Relaxed structures: Li2HfF6

Films of Li2HfF6 with (11-20) faces were cut to different thicknesses. Each has the bulk's composition, and bare surfaces. The in-plane lattice was held at the bulk's, and all atoms relaxed.

Li2HfF6 (P-31m), relaxed in PBE (Quantum ESPRESSO):
{"group": "P-31m", "cell": {"a": 5.045, "c": 4.683}, "sites": [["F", "6k", 0, 0.3247, 0.2542], ["Hf", "1a", 0, 0, 0], ["Li", "2d", "1/3", "2/3", 0.5]]}

The (11-20) surface of Li2HfF6 (P-31m), 5.0 Å film, relaxed in PBE (Quantum ESPRESSO):
18
Lattice="4.6834 0 0 0 8.7389 0 0 0 17.2785" pbc="T T F"
F 0.944 3.05 6.859
F 0.944 5.689 6.859
F 0.756 0 7.284
Li 1.972 1.563 7.389
Li 1.972 7.175 7.389
F 3.102 0 7.961
F 3.383 2.845 7.969
F 3.383 5.894 7.969
Hf 0.05 4.369 8.07
Hf 4.634 0 9.209
F 1.3 1.524 9.309
F 1.582 4.369 9.318
F 1.3 7.215 9.309
Li 2.712 2.806 9.889
Li 2.712 5.933 9.889
F 3.927 4.369 9.995
F 3.739 1.32 10.419
F 3.739 7.419 10.419

The (11-20) surface of Li2HfF6 (P-31m), 7.5 Å film, relaxed in PBE (Quantum ESPRESSO):
27
Lattice="4.6834 0 0 0 8.7389 0 0 0 19.7934" pbc="T T F"
F 1.433 0 6.394
F 0.849 3.011 6.533
F 0.849 5.728 6.533
Li 2.001 1.431 7.128
Li 2.001 7.308 7.128
Hf 0.033 4.369 7.657
F 3.256 3.027 7.999
F 3.256 5.712 7.999
F 3.443 0 8.352
F 1.105 1.507 9.061
F 1.105 7.232 9.061
F 1.151 4.369 9.265
Hf 0 0 9.897
Li 2.342 2.694 9.897
Li 2.342 6.045 9.897
F 3.533 4.369 10.528
F 3.578 1.507 10.732
F 3.578 7.232 10.732
F 1.24 0 11.441
F 1.427 3.027 11.795
F 1.427 5.712 11.795
Hf 4.65 4.369 12.137
Li 2.682 1.431 12.666
Li 2.682 7.308 12.666
F 3.835 3.011 13.261
F 3.835 5.728 13.261
F 3.25 0 13.399

The (11-20) surface of Li2HfF6 (P-31m), 10.1 Å film, relaxed in PBE (Quantum ESPRESSO):
36
Lattice="4.6834 0 0 0 8.7389 0 0 0 22.3083" pbc="T T F"
F 1.398 0 6.468
F 0.862 3.008 6.52
F 0.862 5.731 6.52
Li 1.997 1.451 7.143
Li 1.997 7.288 7.143
Hf 0.045 4.369 7.647
F 3.282 3.022 8.014
F 3.282 5.717 8.014
F 3.489 0 8.272
F 1.123 1.503 9.098
F 1.123 7.236 9.098
F 1.203 4.369 9.204
Hf 4.666 0 9.83
Li 2.366 2.845 9.945
Li 2.366 5.894 9.945
F 3.467 1.417 10.687
F 3.552 4.369 10.744
F 3.467 7.322 10.687
F 1.131 0 11.564
F 1.216 2.953 11.621
F 1.216 5.786 11.621
Li 2.318 1.525 12.364
Li 2.318 7.214 12.364
Hf 0.018 4.369 12.478
F 3.481 0 13.104
F 3.561 2.867 13.21
F 3.561 5.872 13.21
F 1.195 4.369 14.037
F 1.402 1.348 14.294
F 1.402 7.391 14.294
Hf 4.638 0 14.661
Li 2.686 2.918 15.166
Li 2.686 5.82 15.166
F 3.821 1.362 15.788
F 3.286 4.369 15.841
F 3.821 7.377 15.788
